Relaxed structures: InAlAsSb

Films of InAlAsSb with (11-20) faces were cut to different thicknesses. Each has the bulk's composition, and bare surfaces. Indices refer to the conventional cell of the ordered crystal (R3m). The in-plane lattice was held at the bulk's, and all atoms relaxed.

The (11-20) surface of InAlAsSb (R3m), 4.4 Å film, relaxed in PBE (Quantum ESPRESSO):
8
Lattice="7.5712 0.0005 0 -2.5481 7.1675 0 0 0 15.1974" pbc="T T F"
Sb -1.182 6.067 6.177
As 4.069 2.621 6.263
In 3.656 0.202 7.289
Al 6.032 3.654 7.305
Al 7.306 0.071 7.893
In 2.382 3.786 7.908
As 2.795 6.205 8.935
Sb 0.092 2.483 9.02

The (11-20) surface of InAlAsSb (R3m), 6.6 Å film, relaxed in PBE (Quantum ESPRESSO):
12
Lattice="7.5712 0.0005 0 -2.5481 7.1675 0 0 0 17.3949" pbc="T T F"
Sb -1.424 6.241 6.231
As 3.864 2.757 6.27
In 3.676 0.175 6.897
Al 6.011 3.677 6.972
Sb 0.118 2.489 8.697
In 2.847 3.491 8.697
As 2.779 6.2 8.697
Al -2.39 6.92 8.697
Al 6.011 3.677 10.423
In 3.676 0.175 10.498
As 3.864 2.757 11.124
Sb -1.424 6.241 11.164

The (11-20) surface of InAlAsSb (R3m), 8.8 Å film, relaxed in PBE (Quantum ESPRESSO):
16
Lattice="7.5712 0.0005 0 -2.5481 7.1675 0 0 0 19.5923" pbc="T T F"
Sb -1.414 6.239 6.182
As 3.863 2.752 6.256
In 3.613 0.214 7.038
Al 5.958 3.721 7.061
Al -2.486 7.003 8.543
In 2.733 3.55 8.563
Sb 0.04 2.541 8.783
As 2.726 6.237 8.772
As 4 2.653 10.821
Sb -1.234 6.124 10.809
Al -1.212 3.419 11.049
In 1.459 7.134 11.029
Al 7.232 0.137 12.532
In 2.339 3.798 12.554
As 2.589 6.335 13.336
Sb -0.14 2.655 13.41
